Monoclinic Sn2ZnO3 from first principles

The starting structure is that of SnO (P4/nmm), with 1/3 of the Sn replaced by Zn in one ordered arrangement.

Structure relaxed by r2SCAN in the program VASP. Also run on that structure: the hybrid HSE06@PBE (GPAW) and LDA (VASP). Relaxed separately: PBEsol (Quantum ESPRESSO).

Computing times, on virtual CPUs of a shared Intel Xeon server
Method | k-points | One run
r2SCAN (VASP) | 5×5×3 | not given
r2SCAN (GPAW) | 5×5×3 | 8.3 min on 8 CPUs
PBEsol (Quantum ESPRESSO) | 5×5×3 | not given
LDA (VASP) | 5×5×3 | not given
HSE06@PBE (GPAW) | 3×3×2 | 3.4 min on 4 CPUs
One run is the wall time to compute the 12-atom cell from scratch, at fixed geometry with those k-points, plus any analysis of its bands, orbitals and charges, which differs between methods.

The crystal is monoclinic (C2/m). Its primitive cell in POSCAR format:
Sn2ZnO3
1.0
4.7169 -2.6923 -0.5706
4.7169 2.6923 -0.5706
-2.1563 0 7.9267
O Zn Sn
6 2 4
Direct
0.2435 0.7565 0
0.7565 0.2435 0
0.8842 0.3751 0.3484
0.3751 0.8842 0.3484
0.6249 0.1158 0.6516
0.1158 0.6249 0.6516
0.3539 0.3539 0.8354
0.6461 0.6461 0.1646
0.0472 0.0472 0.8185
0.9528 0.9528 0.1815
0.3276 0.3276 0.427
0.6724 0.6724 0.573

Zn has 4 O at 2.06 to 2.09 Å; Sn has 4 O at 2.16 to 2.21 Å.

Property | Method and value
Band gap (eV) | r2SCAN gives 1.61, HSE06@PBE gives 1.97, PBEsol gives 1.32, LDA gives 1.27
Formation energy (eV/atom) | r2SCAN gives −1.374, PBEsol gives −1.285
Volume per atom (Å³) | r2SCAN gives 16.23, PBEsol gives 15.98
Harmonic-mean electron mass (m_e) | PBEsol gives 0.430
Harmonic-mean hole mass (m_e) | r2SCAN gives 0.82, PBEsol gives 0.75

In r2SCAN the gap is indirect; the valence edge is mainly Sn s and O p. The machine-learned potential MACE-MPA-0 has no result, as it relaxes the parent to another structure.